Relaxed structures: KICl2

In KICl2, one K atom in 8 was replaced by Na, Rb or Ba. All runs used one cell of 32 atoms, in which the atoms and the lattice relaxed.

KICl2 (P63/mmc), relaxed in PBEsol (VASP):
{"group": "P6_3/mmc", "cell": {"a": 4.991, "c": 15.267}, "sites": [["Cl", "4f", "1/3", "2/3", 0.5827], ["I", "2d", "1/3", "2/3", 0.75], ["K", "2a", 0, 0, 0]]}

Na substituting for K in KICl2 (P63/mmc), 1 in 8, relaxed in r2SCAN (VASP):
{"group": "P-3m1", "cell": {"a": 9.754, "c": 15.611}, "sites": [["Cl", "2d", "1/3", "2/3", 0.5875], ["Cl", "2d", "1/3", "2/3", 0.9165], ["Cl", "6i", 0.1522, 0.3044, 0.0822], ["Cl", "6i", 0.1673, 0.3346, 0.4113], ["I", "2d", "1/3", "2/3", 0.7513], ["I", "6i", 0.1602, 0.3204, 0.2463], ["K", "1b", 0, 0, 0.5], ["K", "3e", 0, 0.5, 0], ["K", "3f", 0, 0.5, 0.5], ["Na", "1a", 0, 0, 0]]}

Na substituting for K in KICl2 (P63/mmc), 1 in 8, relaxed in PBEsol (VASP):
{"group": "P-3m1", "cell": {"a": 9.81, "c": 15.318}, "sites": [["Cl", "2d", "1/3", "2/3", 0.5856], ["Cl", "2d", "1/3", "2/3", 0.9187], ["Cl", "6i", 0.1536, 0.3072, 0.0805], ["Cl", "6i", 0.167, 0.3341, 0.4137], ["I", "2d", "1/3", "2/3", 0.7516], ["I", "6i", 0.1603, 0.3207, 0.2468], ["K", "1b", 0, 0, 0.5], ["K", "3e", 0, 0.5, 0], ["K", "3f", 0, 0.5, 0.5], ["Na", "1a", 0, 0, 0]]}

Rb substituting for K in KICl2 (P63/mmc), 1 in 8, relaxed in r2SCAN (VASP):
{"group": "P-3m1", "cell": {"a": 10.024, "c": 15.541}, "sites": [["Cl", "2d", "1/3", "2/3", 0.5835], ["Cl", "2d", "1/3", "2/3", 0.9145], ["Cl", "6i", 0.1664, 0.3328, 0.417], ["Cl", "6i", 0.1731, 0.3462, 0.0863], ["I", "2d", "1/3", "2/3", 0.7492], ["I", "6i", 0.1696, 0.3391, 0.2518], ["K", "1b", 0, 0, 0.5], ["K", "3e", 0, 0.5, 0], ["K", "3f", 0, 0.5, 0.5], ["Rb", "1a", 0, 0, 0]]}

Rb substituting for K in KICl2 (P63/mmc), 1 in 8, relaxed in PBEsol (VASP):
{"group": "P-3m1", "cell": {"a": 10.054, "c": 15.258}, "sites": [["Cl", "2d", "1/3", "2/3", 0.5817], ["Cl", "2d", "1/3", "2/3", 0.9165], ["Cl", "6i", 0.1665, 0.3331, 0.4188], ["Cl", "6i", 0.1724, 0.3449, 0.0842], ["I", "2d", "1/3", "2/3", 0.7493], ["I", "6i", 0.1695, 0.3389, 0.2516], ["K", "1b", 0, 0, 0.5], ["K", "3e", 0, 0.5, 0], ["K", "3f", 0, 0.5, 0.5], ["Rb", "1a", 0, 0, 0]]}

Ba substituting for K in KICl2 (P63/mmc), 1 in 8, relaxed in r2SCAN (VASP):
{"group": "P-3m1", "cell": {"a": 9.89, "c": 15.827}, "sites": [["Ba", "1a", 0, 0, 0], ["Cl", "2d", "1/3", "2/3", 0.5875], ["Cl", "2d", "1/3", "2/3", 0.9139], ["Cl", "6i", 0.1633, 0.3266, 0.0828], ["Cl", "6i", 0.166, 0.332, 0.4166], ["I", "2d", "1/3", "2/3", 0.7503], ["I", "6i", 0.1646, 0.3292, 0.2537], ["K", "1b", 0, 0, 0.5], ["K", "3e", 0, 0.5, 0], ["K", "3f", 0, 0.5, 0.5]]}

Ba substituting for K in KICl2 (P63/mmc), 1 in 8, relaxed in PBEsol (VASP):
{"group": "P-3m1", "cell": {"a": 9.901, "c": 15.553}, "sites": [["Ba", "1a", 0, 0, 0], ["Cl", "2d", "1/3", "2/3", 0.5864], ["Cl", "2d", "1/3", "2/3", 0.9165], ["Cl", "6i", 0.162, 0.324, 0.0814], ["Cl", "6i", 0.1659, 0.3319, 0.4178], ["I", "2d", "1/3", "2/3", 0.7508], ["I", "6i", 0.1637, 0.3274, 0.2531], ["K", "1b", 0, 0, 0.5], ["K", "3e", 0, 0.5, 0], ["K", "3f", 0, 0.5, 0.5]]}
